Crystal record: IrAu3 (Pm-3m)

IrAu3 was built from IrPd3 (Pm-3m) by replacing Pd by Au.

r2SCAN: meta-GGA DFT (our DFT code), gave the structure
PBEsol: plane-wave DFT (our DFT code), relaxed for itself

Computing times, on virtual CPUs of a shared Intel Xeon server
Method | k-points | One run
r2SCAN (our DFT code) | 10×10×10 | 39 s on 1 CPU
PBEsol (our DFT code) | 10×10×10 | 21 s on 1 CPU
r2SCAN-L (VASP) | 10×10×10 | not given
MS2 (GPAW) | 10×10×10 | not given
HSE06 (our DFT code) | 8×8×8 | 38 s on 4 CPUs
One run is the wall time to compute the 4-atom cell from scratch, at fixed geometry with those k-points, plus any analysis of its bands, orbitals and charges, which differs between methods.

The plasma energy is the unscreened one, from the bands' slopes on the Fermi surface, which was sampled on a fine grid of its own, and not on the k-mesh. It is not the plasmon's energy, which is shifted by transitions between bands. Among metals that have been measured, Drude fits to optical data mostly come within 10% of such values for simple and noble metals. They are up to about 40% lower for transition metals and their compounds, and lower still for strongly correlated ones. Spin-orbit coupling can matter with Au and Ir: in tests on metals with 5d elements, it lowered the plasma energy by 5% typically and 17% at most. The resistivity is only the part that phonons cause in a perfect, ordered crystal, by the Boltzmann equation with harmonic phonons and no thermal expansion. In tests, half of 74 compounds measured 1.1 to 2 times r2SCAN's value, or 1.2 to 2.1 times PBEsol's, in part from their defects. A quarter measured more, carbides often several times as much, and a few about a third less than was computed. Spin-orbit coupling is left out, and can matter with Au or Ir: in tests with Ta, W, Re, Ir and Pt, leaving it out put the resistivity 4 to 36% low.

The crystal is cubic (Pm-3m). Its primitive cell in POSCAR format:
IrAu3
1.0
4.0482 0 0
0 4.0482 0
0 0 4.0482
Au Ir
3 1
Direct
0 0.5 0.5
0.5 0 0.5
0.5 0.5 0
0 0 0

Method | Formation energy (eV/atom) | Volume per atom (Å³) | Resistivity from phonons at 300 K (mean over directions), in μΩ cm | Drude plasma energy (mean over directions), in eV
r2SCAN | 0.384 | 16.59 | n/a | 5.37
PBEsol | 0.361 | 16.20 | 14.03 | 5.23

It has no band gap in r2SCAN, and the states at the Fermi level are mainly Ir d and Au d. It has none in HSE06 either.

At 0 K, PBEsol finds no imaginary vibration in a supercell of 256 atoms. In r2SCAN it is unstable against its elements.